Relaxed structures: LaCuAg3Si2

Biaxial strain was applied to LaCuAg3Si2 in the (001) plane. Positive strain is tensile. Indices refer to the conventional cell of the ordered crystal (Amm2). The atoms and the rest of the lattice relaxed, so that the only stress is the imposed one.

LaCuAg3Si2 (Amm2), -3% biaxial strain in the (001) plane, relaxed in r2SCAN (VASP):
{"group": "Amm2", "cell": {"a": 4.075, "b": 4.186, "c": 14.603}, "sites": [["Ag", "2a", 0, 0, 0.3158], ["Ag", "2b", 0.5, 0, 0.1819], ["Ag", "2b", 0.5, 0, 0.8153], ["Cu", "2a", 0, 0, 0.6759], ["La", "2a", 0, 0, 0.0026], ["Si", "2b", 0.5, 0, 0.4226], ["Si", "2b", 0.5, 0, 0.586]]}

LaCuAg3Si2 (Amm2), -3% biaxial strain in the (001) plane, relaxed in PBEsol (VASP):
{"group": "Amm2", "cell": {"a": 4.031, "b": 4.13, "c": 14.484}, "sites": [["Ag", "2a", 0, 0, 0.3154], ["Ag", "2b", 0.5, 0, 0.1818], ["Ag", "2b", 0.5, 0, 0.8153], ["Cu", "2a", 0, 0, 0.6774], ["La", "2a", 0, 0, 0.0026], ["Si", "2b", 0.5, 0, 0.4214], ["Si", "2b", 0.5, 0, 0.5859]]}

LaCuAg3Si2 (Amm2), -1.5% biaxial strain in the (001) plane, relaxed in r2SCAN (VASP):
{"group": "Amm2", "cell": {"a": 4.138, "b": 4.251, "c": 14.337}, "sites": [["Ag", "2a", 0, 0, 0.3156], ["Ag", "2b", 0.5, 0, 0.1819], ["Ag", "2b", 0.5, 0, 0.8152], ["Cu", "2a", 0, 0, 0.6761], ["La", "2a", 0, 0, 0.0027], ["Si", "2b", 0.5, 0, 0.4211], ["Si", "2b", 0.5, 0, 0.5874]]}

LaCuAg3Si2 (Amm2), -1.5% biaxial strain in the (001) plane, relaxed in PBEsol (VASP):
{"group": "Amm2", "cell": {"a": 4.093, "b": 4.194, "c": 14.218}, "sites": [["Ag", "2a", 0, 0, 0.3152], ["Ag", "2b", 0.5, 0, 0.1819], ["Ag", "2b", 0.5, 0, 0.8152], ["Cu", "2a", 0, 0, 0.6776], ["La", "2a", 0, 0, 0.0027], ["Si", "2b", 0.5, 0, 0.42], ["Si", "2b", 0.5, 0, 0.5874]]}

LaCuAg3Si2 (Amm2), +1.5% biaxial strain in the (001) plane, relaxed in r2SCAN (VASP):
{"group": "Amm2", "cell": {"a": 4.264, "b": 4.38, "c": 13.83}, "sites": [["Ag", "2a", 0, 0, 0.3151], ["Ag", "2b", 0.5, 0, 0.1822], ["Ag", "2b", 0.5, 0, 0.8147], ["Cu", "2a", 0, 0, 0.6767], ["La", "2a", 0, 0, 0.0029], ["Si", "2b", 0.5, 0, 0.4178], ["Si", "2b", 0.5, 0, 0.5906]]}

LaCuAg3Si2 (Amm2), +1.5% biaxial strain in the (001) plane, relaxed in PBEsol (VASP):
{"group": "Amm2", "cell": {"a": 4.218, "b": 4.322, "c": 13.704}, "sites": [["Ag", "2a", 0, 0, 0.3146], ["Ag", "2b", 0.5, 0, 0.1821], ["Ag", "2b", 0.5, 0, 0.8147], ["Cu", "2a", 0, 0, 0.6783], ["La", "2a", 0, 0, 0.0029], ["Si", "2b", 0.5, 0, 0.4167], ["Si", "2b", 0.5, 0, 0.5907]]}

LaCuAg3Si2 (Amm2), +3% biaxial strain in the (001) plane, relaxed in r2SCAN (VASP):
{"group": "Amm2", "cell": {"a": 4.327, "b": 4.445, "c": 13.588}, "sites": [["Ag", "2a", 0, 0, 0.3148], ["Ag", "2b", 0.5, 0, 0.1825], ["Ag", "2b", 0.5, 0, 0.8145], ["Cu", "2a", 0, 0, 0.6768], ["La", "2a", 0, 0, 0.003], ["Si", "2b", 0.5, 0, 0.4162], ["Si", "2b", 0.5, 0, 0.5922]]}

LaCuAg3Si2 (Amm2), +3% biaxial strain in the (001) plane, relaxed in PBEsol (VASP):
{"group": "Amm2", "cell": {"a": 4.28, "b": 4.386, "c": 13.464}, "sites": [["Ag", "2a", 0, 0, 0.3142], ["Ag", "2b", 0.5, 0, 0.1823], ["Ag", "2b", 0.5, 0, 0.8145], ["Cu", "2a", 0, 0, 0.6787], ["La", "2a", 0, 0, 0.003], ["Si", "2b", 0.5, 0, 0.415], ["Si", "2b", 0.5, 0, 0.5923]]}

LaCuAg3Si2 (Amm2), +3% biaxial strain in the (001) plane, other dimensions held, relaxed in r2SCAN (VASP):
{"group": "Amm2", "cell": {"a": 4.327, "b": 4.445, "c": 14.078}, "sites": [["Ag", "2a", 0, 0, 0.3158], ["Ag", "2b", 0.5, 0, 0.1826], ["Ag", "2b", 0.5, 0, 0.815], ["Cu", "2a", 0, 0, 0.6747], ["La", "2a", 0, 0, 0.0031], ["Si", "2b", 0.5, 0, 0.4182], ["Si", "2b", 0.5, 0, 0.5907]]}

LaCuAg3Si2 (Amm2), +3% biaxial strain in the (001) plane, other dimensions held, relaxed in PBEsol (VASP):
{"group": "Amm2", "cell": {"a": 4.28, "b": 4.386, "c": 13.963}, "sites": [["Ag", "2a", 0, 0, 0.3151], ["Ag", "2b", 0.5, 0, 0.1824], ["Ag", "2b", 0.5, 0, 0.8148], ["Cu", "2a", 0, 0, 0.677], ["La", "2a", 0, 0, 0.0031], ["Si", "2b", 0.5, 0, 0.4168], ["Si", "2b", 0.5, 0, 0.5908]]}
